Crystal record: HfNbN2 (I41/amd)

This crystal was derived from TiNbN2 (P-6m2; itself made from NbN by substitution) by relaxing it anew from a structure of space group I41/amd, then replacing Ti by Hf.

VASP relaxed the cell in PBE, with PBE PAW potentials (N, Nb_sv, Hf_pv), a 520 eV cutoff, Gaussian smearing of 0.1 eV. A copy was also relaxed with the machine-learned potential PET-OMAD-S.

Computing times, on virtual CPUs of a shared server
Method | k-points | One run
PBE (VASP) | 11×11×11 | 2.7 min on 2 CPUs
MS2 (VASP) | 11×11×11 | 6 min on 4 CPUs
PET-OMAD-S | n/a | under 1 s on 1 CPU
One run is the wall time to compute the 8-atom cell from scratch, at fixed geometry with those k-points, plus any analysis of its bands, orbitals and charges, which differs between methods.

The density of states is a broadened average over interpolated bands, and can be 20% or more from the value at the Fermi level itself.

Property | Method and value
Formation energy (eV/atom) | PBE gives −1.385, PET-OMAD-S gives −1.567
Volume per atom (Å³) | PBE gives 11.23, PET-OMAD-S gives 10.92
Density of states at E_F (states/eV per atom) | PBE gives 0.45

It has no band gap in PBE, and the states at the Fermi level are mainly Nb d and Hf d.

At 0 K, PET-OMAD-S finds it unstable, with imaginary vibration at the zone centre (down to 165i cm⁻¹).

The crystal is tetragonal (I41/amd). Its primitive cell in JSON:
{"lattice_angstrom": [[-2.2411, 2.2411, 4.4721], [2.2411, -2.2411, 4.4721], [2.2411, 2.2411, -4.4721]], "species": ["N", "N", "N", "N", "Hf", "Hf", "Nb", "Nb"], "fractional": [[0.7519, 0.7519, 0.0], [0.9981, 0.4981, 0.5], [0.5019, 0.0019, 0.5], [0.2481, 0.2481, 0.0], [0.0, 0.0, 0.0], [0.75, 0.25, 0.5], [0.25, 0.75, 0.5], [0.5, 0.5, 0.0]]}